Relaxed structures: Ba3V2O8

The amount of Te in Ba3V2O8 was varied, by putting it in place of one V atom in cells of 52 and 26 atoms. In each cell the atoms and the lattice relaxed.

Te substituting for V in Ba3V2O8 (R-3m), 12.5% Te, spin-polarized, relaxed in r2SCAN:
{"group": "R3m", "cell": {"a": 11.711, "c": 21.237}, "sites": [["Ba", "3a", 0, 0, 0.2887], ["Ba", "3a", 0, 0, 0.5], ["Ba", "3a", 0, 0, 0.7058], ["Ba", "9b", 0.0039, 0.502, 0.2959], ["Ba", "9b", 0.014, 0.507, 0.5013], ["Ba", "9b", 0.1726, 0.3453, 0.0377], ["O", "3a", 0, 0, 0.1692], ["O", "3a", 0, 0, 0.8318], ["O", "9b", 0.0797, 0.1593, 0.9392], ["O", "9b", 0.0869, 0.1739, 0.399], ["O", "9b", 0.1698, 0.3396, 0.5059], ["O", "9b", 0.172, 0.344, 0.16], ["O", "9b", 0.1727, 0.0864, 0.6019], ["O", "9b", 0.1869, 0.0934, 0.0686], ["O", "18c", 0.0072, 0.2535, 0.2657], ["O", "18c", 0.0897, 0.4154, 0.3985], ["Te", "3a", 0, 0, 0.082], ["V", "3a", 0, 0, 0.912], ["V", "9b", 0.1673, 0.3345, 0.4259], ["V", "9b", 0.1678, 0.3356, 0.2396]]}

Te substituting for V in Ba3V2O8 (R-3m), 12.5% Te, spin-polarized, relaxed in PBEsol:
{"group": "R3m", "cell": {"a": 11.607, "c": 21.064}, "sites": [["Ba", "3a", 0, 0, 0.2899], ["Ba", "3a", 0, 0, 0.5], ["Ba", "3a", 0, 0, 0.7056], ["Ba", "9b", 0.0043, 0.5022, 0.2958], ["Ba", "9b", 0.0155, 0.5077, 0.5014], ["Ba", "9b", 0.1726, 0.3452, 0.0374], ["O", "3a", 0, 0, 0.1718], ["O", "3a", 0, 0, 0.8313], ["O", "9b", 0.0803, 0.1606, 0.9396], ["O", "9b", 0.0863, 0.1726, 0.3989], ["O", "9b", 0.1707, 0.3413, 0.5065], ["O", "9b", 0.1713, 0.0857, 0.602], ["O", "9b", 0.1722, 0.3445, 0.1592], ["O", "9b", 0.1887, 0.0944, 0.0679], ["O", "18c", 0.0058, 0.2531, 0.2658], ["O", "18c", 0.0894, 0.4165, 0.3981], ["Te", "3a", 0, 0, 0.0834], ["V", "3a", 0, 0, 0.9122], ["V", "9b", 0.1674, 0.3349, 0.4259], ["V", "9b", 0.1678, 0.3356, 0.2395]]}

Te substituting for V in Ba3V2O8 (R-3m), 12.5% Te, spin-polarized, relaxed in HISS:
{"group": "R3m", "cell": {"a": 11.694, "c": 21.047}, "sites": [["Ba", "3a", 0, 0, 0.2879], ["Ba", "3a", 0, 0, 0.5], ["Ba", "3a", 0, 0, 0.7054], ["Ba", "9b", 0.0037, 0.5018, 0.2966], ["Ba", "9b", 0.0138, 0.5069, 0.5013], ["Ba", "9b", 0.1732, 0.3464, 0.0373], ["O", "3a", 0, 0, 0.1677], ["O", "3a", 0, 0, 0.8324], ["O", "9b", 0.0789, 0.1578, 0.9389], ["O", "9b", 0.0878, 0.1756, 0.3994], ["O", "9b", 0.1697, 0.3394, 0.5056], ["O", "9b", 0.1722, 0.3443, 0.1604], ["O", "9b", 0.1742, 0.0871, 0.6016], ["O", "9b", 0.1848, 0.0924, 0.0693], ["O", "18c", 0.0088, 0.2543, 0.2652], ["O", "18c", 0.0905, 0.4146, 0.399], ["Te", "3a", 0, 0, 0.081], ["V", "3a", 0, 0, 0.912], ["V", "9b", 0.1673, 0.3347, 0.4262], ["V", "9b", 0.1679, 0.3358, 0.2395]]}

Te substituting for V in Ba3V2O8 (R-3m), 25% Te, spin-polarized, relaxed in r2SCAN:
26
Lattice="-5.8699 -0.0615 -0.0128 2.8817 -5.1108 0.0144 2.9478 -1.7055 14.1628" pbc="T T T"
O -0.31 -3.256 0.13
Te -2.799 -1.837 1.59
O -3.262 -3.637 2.125
O -1.468 -0.542 2.132
O -4.306 -0.964 2.261
Ba 0.032 -3.472 2.785
Ba 2.94 -5.147 4.409
O -1.56 -2.549 4.829
O 1.515 -2.508 5.045
O -0.071 -5.236 5.067
V -2.92 -1.773 5.542
O 2.974 -5.213 7.002
Ba -0.115 -3.366 7.11
O -2.738 -1.902 7.226
V 2.897 -5.134 8.69
O 1.477 -4.304 9.184
O -1.567 -4.381 9.254
O 0.007 -1.639 9.278
Ba -2.965 -1.748 9.816
Ba -0.029 -3.444 11.405
O 1.475 -5.926 11.969
O 2.882 -3.499 11.957
O 4.279 -5.925 12.159
V 2.845 -5.096 12.603
O -0.281 -3.281 13.95
Ba -2.771 -1.866 14.104

Te substituting for V in Ba3V2O8 (R-3m), 25% Te, spin-polarized, relaxed in PBEsol:
26
Lattice="-5.827 -0.061 -0.0129 2.8607 -5.0671 0.0179 2.9271 -1.7006 14.0262" pbc="T T T"
O -0.339 -3.172 0.15
Te -2.771 -1.822 1.568
O -3.229 -3.635 2.101
O -1.426 -0.536 2.125
O -4.284 -0.944 2.254
Ba 0.044 -3.447 2.761
Ba 2.934 -5.108 4.371
O -1.534 -2.529 4.762
O -0.077 -5.178 5.042
O 1.5 -2.5 4.987
V -2.893 -1.765 5.489
O 2.952 -5.248 6.929
Ba -0.12 -3.298 7.043
O -2.699 -1.938 7.169
V 2.874 -5.106 8.612
O 1.456 -4.26 9.085
O -1.541 -4.351 9.159
O 0 -1.643 9.224
Ba -2.95 -1.739 9.722
Ba -0.035 -3.43 11.288
O 2.857 -3.463 11.819
O 1.446 -5.882 11.853
O 4.253 -5.878 12.062
V 2.813 -5.049 12.487
O -0.287 -3.223 13.789
Ba -2.744 -1.881 13.965
